Pb3SnS3Se (R3m)

The starting structure is that of Pb4S3Se (R-3m), with 1/4 of the Pb replaced by Sn in one ordered arrangement.

Structure relaxed by HSE06 in our DFT code. Also run on that structure: r2SCAN+SOC (our DFT code) and the hybrid HISS+SOC (our DFT code). Relaxed separately: r2SCAN (our DFT code).

Computing times, on virtual CPUs of a shared AMD EPYC server
Method | k-points | One run
HSE06 (our DFT code) | 7×7×7 | 2.8 min on 8 CPUs
HSE06 (VASP) | 4×4×4 | not given
r2SCAN (our DFT code) | 7×7×7 | 1.9 min on 1 CPU
r2SCAN+SOC (our DFT code) | 7×7×7 | 2 min on 2 CPUs
HISS+SOC (our DFT code) | 4×4×4 | 3.9 min on 6 CPUs
One run is the wall time to compute the 8-atom cell from scratch, at fixed geometry with those k-points, plus any analysis of its bands, orbitals and charges, which differs between methods. Semilocal runs correct the energies, forces and stresses of HSE06 (VASP) and HISS+SOC (our DFT code) for a coarse k-mesh, and a single run's time leaves them out.

The formation energy's elemental references include the S8 molecule. HISS is a doubly range-separated hybrid on PBE, with exact exchange only at middle range.

The crystal is trigonal (R3m). Its primitive cell in POSCAR format:
Pb3SnS3Se
1.0
-4.2283 0 0
2.1141 -3.6618 0
2.1141 1.2206 13.8203
S Se Sn Pb
3 1 1 3
Direct
0.5056 0.7528 0.2584
0.9955 0.4978 0.4933
0.4951 0.2476 0.7427
0.0004 0.0002 0.0006
0.2522 0.1261 0.3784
0.7473 0.8736 0.6209
0.2463 0.6231 0.8694
0.7576 0.3788 0.1363

Sn has 6 S at 2.91 to 2.95 Å.

The polar vibrations of monochalcogenides of Ge, Sn or Pb are sensitive to the pseudopotential, the basis and, with a narrow gap or none, the k-mesh. Under one functional, two programs can differ on them by tens of cm⁻¹, and even on whether the cell is stable, so a difference between methods needn't come from the functional. At 0 K, PBEsol in our DFT code finds no imaginary vibration at the zone centre.

Band gap (eV): HSE06 gives 0.52, r2SCAN gives 0.36, r2SCAN+SOC gives 0.02, HISS+SOC gives 0.26
Formation energy (eV/atom): HSE06 gives −0.518, r2SCAN gives −0.613
Volume per atom (Å³): HSE06 gives 26.75, r2SCAN gives 26.80

In HSE06 the gap is direct; the valence edge is mainly S p and Pb s; the conduction edge is mainly Pb p and S s.